Relaxed structures: SiO2

Films of SiO2 with (100) faces were cut to different thicknesses. Each has the bulk's composition, and bare surfaces. The in-plane lattice was held at the bulk's, and all atoms relaxed.

The (100) surface of SiO2 (P42/mnm), 14.7 Å film, relaxed in PBEsol (GPAW):
21
Lattice="4.2098 0 0 0 2.6933 0 0 0 27.2104" pbc="T T F"
O 3.632 1.347 6.379
Si 4.118 0 7.297
O 0.941 1.347 8.04
O 2.971 0 8.603
Si 2.101 1.347 9.386
O 1.282 0 10.196
O 3.386 1.347 10.688
Si 4.209 0 11.497
O 0.823 1.347 12.308
O 2.927 0 12.794
Si 2.105 1.347 13.605
O 1.283 0 14.417
O 3.387 1.347 14.902
Si 0.001 0 15.713
O 0.824 1.347 16.523
O 2.928 0 17.014
Si 2.109 1.347 17.825
O 1.239 0 18.607
O 3.269 1.347 19.17
Si 0.091 0 19.913
O 0.578 1.347 20.831

The (100) surface of SiO2 (P42/mnm), 18.9 Å film, relaxed in PBEsol (GPAW):
27
Lattice="4.2098 0 0 0 2.6933 0 0 0 31.4044" pbc="T T F"
O 3.633 1.347 6.371
Si 4.119 0 7.289
O 0.941 1.347 8.032
O 2.971 0 8.594
Si 2.101 1.347 9.377
O 1.283 0 10.188
O 3.386 1.347 10.678
Si 4.209 0 11.488
O 0.822 1.347 12.3
O 2.926 0 12.783
Si 2.105 1.347 13.595
O 1.284 0 14.409
O 3.389 1.347 14.889
Si 0 0 15.702
O 0.821 1.347 16.516
O 2.926 0 16.996
Si 2.104 1.347 17.809
O 1.283 0 18.622
O 3.387 1.347 19.105
Si 0.001 0 19.916
O 0.824 1.347 20.726
O 2.927 0 21.217
Si 2.109 1.347 22.027
O 1.239 0 22.811
O 3.269 1.347 23.372
Si 0.091 0 24.115
O 0.577 1.347 25.034
